Relaxed structures: Ba4AgGe

Films of Ba4AgGe with (001) faces were cut to different thicknesses. Each has the bulk's composition, and bare surfaces. Indices refer to the conventional cell of the ordered crystal (C2/c). The in-plane lattice was held at the bulk's, and all atoms relaxed.

The (001) surface of Ba4AgGe (C2/c), 6.2 Å film, relaxed in r2SCAN:
12
Lattice="9.3513 0.0135 0 -3.1055 8.8206 0 0 0 17.8851" pbc="T T F"
Ba 3.091 1.378 7.152
Ba 7.329 2.658 7.193
Ba 1.279 6.271 7.201
Ba 5.746 7.009 7.381
Ge 3.204 8.757 8.49
Ag 4.198 4.245 8.706
Ag 1.288 3.514 9.179
Ge -0.824 7.822 9.395
Ba -0.26 0.75 10.504
Ba 4.207 1.487 10.684
Ba 7.508 5.114 10.692
Ba 2.394 6.381 10.733

The (001) surface of Ba4AgGe (C2/c), 6.2 Å film, relaxed in PBEsol:
12
Lattice="9.1573 0.0004 0 -3.0531 8.6333 0 0 0 17.8851" pbc="T T F"
Ba 3.087 1.335 7.182
Ba 7.221 2.629 7.248
Ba 1.266 6.075 7.209
Ba 5.62 6.871 7.392
Ge 3.071 8.58 8.47
Ag 4.099 4.178 8.689
Ag 1.262 3.405 9.196
Ge -0.763 7.636 9.415
Ba 8.899 0.712 10.493
Ba 7.298 4.954 10.637
Ba 4.096 1.507 10.676
Ba 2.274 6.248 10.703

The (001) surface of Ba4AgGe (C2/c), 9.2 Å film, relaxed in r2SCAN:
18
Lattice="9.3513 0.0135 0 -3.1055 8.8206 0 0 0 20.9613" pbc="T T F"
Ba 7.715 2.475 6.493
Ag 1.774 2.887 7.185
Ba 4.348 5.249 7.168
Ba -2.296 8.237 7.322
Ge 3.734 8.403 7.717
Ba 0.985 6.37 8.367
Ba 4.466 1.508 9.372
Ba 0.762 2.53 10.202
Ag 3.457 4.829 10.481
Ge -1.081 8.038 10.481
Ba 4.726 8.136 10.76
Ba 6.925 4.985 11.589
Ba 1.18 6.646 12.594
Ge 0.18 3.376 13.244
Ba 1.432 0.296 13.64
Ba 3.358 3.848 13.793
Ag 4.726 7.063 13.777
Ba 7.096 1.6 14.469

The (001) surface of Ba4AgGe (C2/c), 9.2 Å film, relaxed in PBEsol:
18
Lattice="9.1573 0.0004 0 -3.0531 8.6333 0 0 0 20.9613" pbc="T T F"
Ba 7.623 2.56 6.642
Ag 1.817 2.926 7.331
Ba 4.342 5.191 7.252
Ba -2.186 8.202 7.344
Ge 3.666 8.304 7.69
Ba 0.983 6.234 8.403
Ba 4.399 1.5 9.44
Ba 0.763 2.48 10.272
Ag 3.373 4.723 10.481
Ge -1.068 7.863 10.481
Ba 4.618 7.933 10.689
Ba 6.754 4.831 11.521
Ba 1.152 6.473 12.558
Ge 0.095 3.253 13.272
Ba 1.293 0.171 13.617
Ag 4.549 6.79 13.631
Ba 3.255 3.654 13.709
Ba 6.83 1.438 14.32

The (001) surface of Ba4AgGe (C2/c), 12.3 Å film, relaxed in r2SCAN:
24
Lattice="9.3513 0.0135 0 -3.1055 8.8206 0 0 0 24.0376" pbc="T T F"
Ba 4.244 5.503 6.645
Ba 7.853 2.73 6.653
Ba -2.243 8.376 7.341
Ag 1.939 3.175 7.599
Ge 3.818 8.548 7.65
Ba 0.956 6.389 8.472
Ba 4.547 1.473 9.299
Ag 3.423 4.618 9.895
Ba 0.729 2.424 10.468
Ge -1.122 8.021 10.49
Ba 4.687 7.795 10.696
Ba 7.115 4.861 11.149
Ba 1.114 6.777 12.888
Ba 3.541 3.843 13.342
Ge -0.001 3.604 13.548
Ba 1.253 0.38 13.569
Ag 4.805 7.02 14.143
Ba 6.787 1.345 14.739
Ba 7.272 5.249 15.566
Ge 4.41 3.09 16.388
Ag 6.29 8.464 16.439
Ba 1.12 3.248 16.697
Ba 3.481 0.087 17.385
Ba 3.984 6.135 17.393

The (001) surface of Ba4AgGe (C2/c), 12.3 Å film, relaxed in PBEsol:
24
Lattice="9.1573 0.0004 0 -3.0531 8.6333 0 0 0 24.0376" pbc="T T F"
Ba 7.759 2.752 6.751
Ba 4.341 5.394 6.97
Ba -2.124 8.342 7.415
Ag 1.949 3.159 7.701
Ge 3.796 8.454 7.76
Ba 0.967 6.323 8.487
Ba 4.478 1.507 9.416
Ag 3.305 4.592 10.021
Ba 0.632 2.403 10.463
Ge -1.068 7.912 10.514
Ba 4.565 7.708 10.782
Ba 6.93 4.828 11.183
Ba 1.112 6.546 12.854
Ba 3.477 3.666 13.255
Ge -0.047 3.462 13.523
Ba 1.306 0.337 13.574
Ag 4.737 6.782 14.017
Ba 6.617 1.234 14.622
Ba 7.075 5.051 15.551
Ge 4.246 2.92 16.277
Ag 6.092 8.215 16.337
Ba 1.009 3.031 16.623
Ba 3.701 5.98 17.068
Ba 0.282 8.622 17.286
